Crystal record: GeSb4S4 (P-3m1)

This crystal was modelled from GeSb4Te4 (P-3m1) by replacing Te by S.

Method
rev-vdW-DF2: plane-wave DFT (VASP), gave the structure

Computing times, on virtual CPUs of a shared server
Method | k-points | One run
rev-vdW-DF2 (VASP) | 8×8×2 | 2.1 min on 8 CPUs
One run is the wall time to compute the 9-atom cell from scratch, at fixed geometry with those k-points, plus any analysis of its bands, orbitals and charges, which differs between methods.

A machine-learned potential finds that this structure, once disturbed, distorts and gains at least 6 meV per atom. The formation energy's elemental references include the S8 molecule.

Structure
The crystal is trigonal (P-3m1). Its primitive cell in POSCAR format:
GeSb4S4
1.0
4.0008 0 0
-2.0004 3.4648 0
0 0 16.0916
Ge Sb S
1 4 4
Direct
0 0 0
0.3333 0.6667 0.5524
0.6667 0.3333 0.4476
0.6667 0.3333 0.7977
0.3333 0.6667 0.2023
0.3333 0.6667 0.9073
0.6667 0.3333 0.0927
0 0 0.7096
0 0 0.2904

Ge has 6 S at 2.75 Å.

Properties
Method | Formation energy (eV/atom) | Volume per atom (Å³)
rev-vdW-DF2 | −0.253 | 24.78

It has no band gap in rev-vdW-DF2.

Stability
At 0 K, local-orbital LDA in the program CP2K finds a vibration that is very soft or unstable.